Relaxed structures: In3GaSe2S2

In strained In3GaSe2S2, one Ga atom in 4 was replaced by Al, Zn or Pb. All runs used one cell of 32 atoms, in which the atoms and the lattice normal to the strained plane relaxed.

Pb substituting for Ga in In3GaSe2S2 (P3m1), under -3% of biaxial strain in the (0001) plane, 1 in 4, relaxed in PBE+D3(BJ) (GPAW):
{"group": "P3m1", "cell": {"a": 7.54, "c": 16.601}, "sites": [["Ga", "3d", 0.1677, 0.3354, 0.1616], ["In", "1a", 0, 0, 0.66], ["In", "1a", 0, 0, 0.8266], ["In", "1c", "2/3", "1/3", 0.4295], ["In", "3d", 0.0148, 0.5074, 0.6595], ["In", "3d", 0.1594, 0.3187, 0.3196], ["In", "3d", 0.501, 0.002, 0.8265], ["Pb", "1c", "2/3", "1/3", 0.2066], ["S", "1a", 0, 0, 0.4046], ["S", "1c", "2/3", "1/3", 0.5881], ["S", "3d", 0.0339, 0.517, 0.403], ["S", "3d", 0.1645, 0.3291, 0.5811], ["Se", "1a", 0, 0, 0.0923], ["Se", "1c", "2/3", "1/3", 0.9137], ["Se", "3d", 0.1671, 0.3343, 0.9123], ["Se", "3d", 0.5039, 0.0079, 0.0958]]}
